ZrCo3B3C (P63/m)

The starting structure is that of ZrIr3B4 (P63/m), with Ir replaced by Co, and the B on one of its sites replaced by C.

VASP relaxed the atoms and the lattice in PBE, with PBE PAW potentials (B, C, Co, Zr_sv), a 520 eV cutoff, Gaussian smearing of 0.1 eV and 4×4×8 k-points along the computed cell's own vectors. The spins are collinear and spin–orbit coupling is left out, so no moment has an orbital part. An atom's moment is the part within a sphere round it, so the atoms' moments needn't add up to the cell's.

Computing times, on virtual CPUs of a shared Intel Xeon server
Method | k-points | Work | Runs | Total CPU time
PBE (VASP) | 4×4×8 | 1 cell of 16 atoms, relaxed | 5 | 41 min
A total includes any relaxation, mostly from another method's geometry, and further runs for band edges, spin states, other properties or references, whose cells and meshes can differ.

A machine-learned potential finds that the relaxed structure, once disturbed, distorts and gains about 65 meV per atom or more. The PBE formation energy is against the pure elements, each relaxed by the same method, and has no fitted corrections. In a test on known compounds, such values lay typically 0.05 eV per atom from measured enthalpies, and over 0.18 in one case of ten. It doesn't show whether the crystal is stable against other compounds.

The crystal is hexagonal, P63/m (No. 176), with a = 7.176 Å, c = 3.244 Å. These and the sites are of the conventional cell, and the computed one has 16 atoms.

Element | Site | Position | Spin moment in PBE (μB)
B | 6h | 0.5903, 0.0437, 1/4 | 0.00
C | 2b | 0, 0, 0 | 0.00
Co | 6h | 0.3112, 0.0716, 1/4 | 0.00
Zr | 2c | 1/3, 2/3, 1/4 | 0.00

Property | Method and value
Net spin moment of the 16-atom cell | PBE gives 0.00 μB
Formation energy | PBE gives −0.182 eV/atom
Volume | PBE gives 9.04 Å³ per atom

In PBE the state given has no atom with a moment of 0.1 μB or more, and no gap or one of under 0.1 eV. Its spins started with sizes of 2.5 μB on Co. The crystal was first relaxed from a start with parallel spins, and two other patterns of signs were then tried at that geometry. Both ended with much the same moments as the first. An order that wasn't tried may lie lower. The relaxation kept the symmetry of the atoms and their starting spins. Any distortions of under 0.02 Å were then averaged out.